Relaxed structures: CaMgLaAg

In CaMgLaAg, every Ca atom was replaced by Na or Y. Each began in the structure of CaMgLaAg, and the atoms and the lattice relaxed within its symmetry.

CaMgLaAg (F-43m), relaxed in r2SCAN+rVV10 (VASP):
{"group": "F-43m", "cell": {"a": 7.664}, "sites": [["Ag", "4d", 0.25, 0.25, 0.75], ["Ca", "4a", 0, 0, 0], ["La", "4b", 0, 0, 0.5], ["Mg", "4c", 0.25, 0.25, 0.25]]}

CaMgLaAg (F-43m), relaxed in OFR2 (VASP):
{"group": "F-43m", "cell": {"a": 7.612}, "sites": [["Ag", "4d", 0.25, 0.25, 0.75], ["Ca", "4a", 0, 0, 0], ["La", "4b", 0, 0, 0.5], ["Mg", "4c", 0.25, 0.25, 0.25]]}

NaMgLaAg (F-43m), unstable to distortion according to a learned potential, relaxed in PBEsol (our DFT code):
{"group": "F-43m", "cell": {"a": 7.449}, "sites": [["Ag", "4d", 0.25, 0.25, 0.75], ["La", "4b", 0, 0, 0.5], ["Mg", "4c", 0.25, 0.25, 0.25], ["Na", "4a", 0, 0, 0]]}

NaMgLaAg (F-43m), unstable to distortion according to a learned potential, relaxed in r2SCAN+rVV10 (VASP):
{"group": "F-43m", "cell": {"a": 7.51}, "sites": [["Ag", "4d", 0.25, 0.25, 0.75], ["La", "4b", 0, 0, 0.5], ["Mg", "4c", 0.25, 0.25, 0.25], ["Na", "4a", 0, 0, 0]]}

NaMgLaAg (F-43m), unstable to distortion according to a learned potential, relaxed in OFR2 (VASP):
{"group": "F-43m", "cell": {"a": 7.454}, "sites": [["Ag", "4d", 0.25, 0.25, 0.75], ["La", "4b", 0, 0, 0.5], ["Mg", "4c", 0.25, 0.25, 0.25], ["Na", "4a", 0, 0, 0]]}

YMgLaAg (F-43m), relaxed in PBEsol (our DFT code):
{"group": "F-43m", "cell": {"a": 7.509}, "sites": [["Ag", "4d", 0.25, 0.25, 0.75], ["La", "4b", 0, 0, 0.5], ["Mg", "4c", 0.25, 0.25, 0.25], ["Y", "4a", 0, 0, 0]]}

YMgLaAg (F-43m), relaxed in r2SCAN+rVV10 (VASP):
{"group": "F-43m", "cell": {"a": 7.591}, "sites": [["Ag", "4d", 0.25, 0.25, 0.75], ["La", "4b", 0, 0, 0.5], ["Mg", "4c", 0.25, 0.25, 0.25], ["Y", "4a", 0, 0, 0]]}

NaMgLaAg (F-43m), held on the lattice of CaMgLaAg, relaxed in r2SCAN (our DFT code):
{"group": "F-43m", "cell": {"a": 7.701}, "sites": [["Ag", "4d", 0.25, 0.25, 0.75], ["La", "4b", 0, 0, 0.5], ["Mg", "4c", 0.25, 0.25, 0.25], ["Na", "4a", 0, 0, 0]]}

NaMgLaAg (F-43m), held on the lattice of CaMgLaAg, relaxed in PBEsol (our DFT code):
{"group": "F-43m", "cell": {"a": 7.586}, "sites": [["Ag", "4d", 0.25, 0.25, 0.75], ["La", "4b", 0, 0, 0.5], ["Mg", "4c", 0.25, 0.25, 0.25], ["Na", "4a", 0, 0, 0]]}

NaMgLaAg (F-43m), held on the lattice of CaMgLaAg, relaxed in r2SCAN+rVV10 (VASP):
{"group": "F-43m", "cell": {"a": 7.664}, "sites": [["Ag", "4d", 0.25, 0.25, 0.75], ["La", "4b", 0, 0, 0.5], ["Mg", "4c", 0.25, 0.25, 0.25], ["Na", "4a", 0, 0, 0]]}

NaMgLaAg (F-43m), held on the lattice of CaMgLaAg, relaxed in OFR2 (VASP):
{"group": "F-43m", "cell": {"a": 7.612}, "sites": [["Ag", "4d", 0.25, 0.25, 0.75], ["La", "4b", 0, 0, 0.5], ["Mg", "4c", 0.25, 0.25, 0.25], ["Na", "4a", 0, 0, 0]]}
